Computed properties of InGaAl6Sb8 (Cm)

This crystal was built from InAl3Sb4 (P3m1; itself made from AlSb by substitution) by replacing 50% of the In by Ga in an ordered pattern.

Structure relaxed by PBEsol in the program VASP. Also run on that structure: the hybrid HSE06 (VASP). Relaxed separately: the machine-learned potential PET-OMAD-S.

Computing times, on virtual CPUs of a shared Intel Xeon server
Method | k-points | One run
PBEsol (VASP) | 5×5×5 | 4.6 min on 2 CPUs
r2SCAN (VASP) | 5×5×5 | 2.1 min on 16 CPUs
HSE06 (VASP) | 3×3×3 | 6 min on 16 CPUs
DSH (VASP) | 3×3×3 | 11 min on 16 CPUs
PET-OMAD-S | n/a | under 1 s on 1 CPU
One run is the wall time to compute the 16-atom cell from scratch, at fixed geometry with those k-points, plus any analysis of its bands, orbitals and charges, which differs between methods. One run of DSH (VASP) leaves out the run for its permittivity.

Spin-orbit coupling is left out of the properties listed below, though the crystal holds Sb.

data_InGaAl6Sb8
_symmetry_space_group_name_H-M 'Cm'
_symmetry_Int_Tables_number 8
_cell_length_a 29.762
_cell_length_b 4.385
_cell_length_c 7.567
_cell_angle_alpha 90
_cell_angle_beta 104.72
_cell_angle_gamma 90
loop_
_atom_site_label
_atom_site_fract_x
_atom_site_fract_y
_atom_site_fract_z
Al1 0.1241 0 0.1244
Al2 0.626 0 0.626
Al3 0.5013 0 0.8312
Al4 0.0007 0 0.3369
Al5 0.7493 0 0.0849
Al6 0.2485 0 0.579
Ga1 0.3751 0 0.3751
In1 0.8758 0 0.8769
Sb1 0.2172 0 0.2155
Sb2 0.7191 0 0.7193
Sb3 0.5943 0 0.9263
Sb4 0.0941 0 0.4301
Sb5 0.468 0 0.4669
Sb6 0.9731 0 0.9728
Sb7 0.8425 0 0.1891
Sb8 0.3411 0 0.6624

At 0 K, PET-OMAD-S finds no imaginary vibration in a supercell of 32 atoms.

Method | Band gap (eV) | Formation energy (eV/atom) | Volume per atom (Å³) | Bulk modulus (GPa)
PBEsol | 0.55 | −0.092 | 29.85 | n/a
HSE06 | 1.22 | n/a | n/a | n/a
PET-OMAD-S | n/a | −0.105 | 29.65 | 51

In PBEsol the gap is direct in this ordered cell; the valence edge is mainly Sb p. r2SCAN in the program VASP disagrees on the formation energy, giving −0.234 eV/atom.